Relaxed structures: NiFe

Biaxial strain was applied to NiFe in the (001) plane. Positive strain is tensile. The atoms and the rest of the lattice relaxed, so that the only stress is the imposed one.

NiFe (P4/mmm), -1% biaxial strain in the (001) plane, spin-polarized, relaxed in PBE (GPAW):
{"group": "P4/mmm", "cell": {"a": 2.492, "c": 3.62}, "sites": [["Fe", "1a", 0, 0, 0], ["Ni", "1d", 0.5, 0.5, 0.5]]}
